Relaxed structures: PbHfO3

The crystal structure of PbHfO3 was changed from Pm-3m to P4mm or Pmmm. The composition was held, and the atoms and the lattice relaxed within each structure's symmetry.

PbHfO3 (Pm-3m), started as Pm-3m, unstable to distortion according to a learned potential, relaxed in revTPSS (VASP):
{"group": "Pm-3m", "cell": {"a": 4.119}, "sites": [["Hf", "1b", 0.5, 0.5, 0.5], ["O", "3c", 0, 0.5, 0.5], ["Pb", "1a", 0, 0, 0]]}

PbHfO3 (P4mm), unstable to distortion according to a learned potential, relaxed in PBEsol (VASP):
{"group": "P4mm", "cell": {"a": 4.097, "c": 4.172}, "sites": [["Hf", "1b", 0.5, 0.5, 0.5535], ["O", "1b", 0.5, 0.5, 0.0292], ["O", "2c", 0, 0.5, 0.4934], ["Pb", "1a", 0, 0, 0.1206]]}

PbHfO3 (P4mm), unstable to distortion according to a learned potential, relaxed in revTPSS (VASP):
{"group": "P4mm", "cell": {"a": 4.106, "c": 4.19}, "sites": [["Hf", "1b", 0.5, 0.5, 0.5551], ["O", "1b", 0.5, 0.5, 0.0301], ["O", "2c", 0, 0.5, 0.4916], ["Pb", "1a", 0, 0, 0.1219]]}
